Relaxed structures: TiTaSi4

Superlattices of TiTaSi4 and NbTaSi4 were built with (001) interfaces. Each has n planes of Ti and then n of Nb, and n was varied. Indices refer to the conventional cell of the ordered crystal (F222). Each stands free: its atoms and lattice relaxed, so the two kinds of layer share one in-plane lattice. The two pure crystals are given unstrained, in the same structure.

TiNbTa2Si8 (C222), 2 + 2 superlattice, relaxed in PBE:
{"group": "C222", "cell": {"a": 4.807, "b": 8.396, "c": 17.353}, "sites": [["Nb", "4k", 0.25, 0.25, 0.1253], ["Si", "4g", 0, 0.3467, 0], ["Si", "4h", 0, 0.3405, 0.5], ["Si", "8l", 0.0024, 0.1563, 0.7482], ["Si", "8l", 0.2495, 0.4025, 0.3757], ["Si", "8l", 0.2496, 0.0967, 0.8743], ["Ta", "2a", 0, 0, 0], ["Ta", "2d", 0, 0, 0.5], ["Ta", "4j", 0, 0.5, 0.2503], ["Ti", "4k", 0.25, 0.25, 0.6246]]}
